Trigonal YGa2Al3N6 from first principles

This crystal was derived from InGa2Al3N6 (P3m1; itself made from AlN by substitution) by replacing In by Y.

PBEsol: plane-wave DFT (Quantum ESPRESSO), gave the structure
HSE06@PBE: hybrid DFT (GPAW), at the PBEsol geometry
PET-OMAD-S: machine-learned potential, relaxed for itself
r2SCAN: meta-GGA DFT (VASP), at the PBEsol geometry

Computing times, on virtual CPUs of a shared server
Method | k-points | One run
PBEsol (Quantum ESPRESSO) | 9×9×2 | 1.8 min on 8 CPUs
r2SCAN (VASP) | 9×9×2 | not given
HSE06@PBE (GPAW) | 5×5×1 | not given
PET-OMAD-S | n/a | under 1 s on 1 CPU
One run is the wall time to compute the 12-atom cell from scratch, at fixed geometry with those k-points, plus any analysis of its bands, orbitals and charges, which differs between methods.

The HSE06@PBE k-mesh misses a band edge, which was reached by a step of 0.25 eV along the PBEsol bands.

The crystal is trigonal (P3m1). Its primitive cell in extended XYZ format, in Å:
12
Lattice="0 2.7937 1.6129 0 -2.7937 1.6129 15.8007 0 0" pbc="T T T"
N 4.256 0.931 1.613
N 1.841 -0.931 1.613
N 10.163 0.931 1.613
N 7.56 -0.931 1.613
N 15.052 0.931 1.613
N 12.599 -0.931 1.613
Al 2.377 0.931 1.613
Al 10.698 -0.931 1.613
Al 13.148 0.931 1.613
Ga 8.196 0.931 1.613
Ga 15.673 -0.931 1.613
Y 5.249 -0.931 1.613

Y has 4 N at 2.11 to 2.31 Å; Al has 4 N at 1.88 to 1.94 Å; Ga has 4 N at 1.96 to 1.97 Å.

At 0 K, PET-OMAD-S finds it unstable against strain.

Property | Method and value
Band gap (eV) | PBEsol gives 2.14, HSE06@PBE gives 3.31, r2SCAN gives 2.55
Formation energy (eV/atom) | PBEsol gives −1.101, PET-OMAD-S gives −1.103
Volume per atom (Å³) | PBEsol gives 11.87, PET-OMAD-S gives 11.88

In PBEsol the gap is indirect; the valence edge is mainly N p.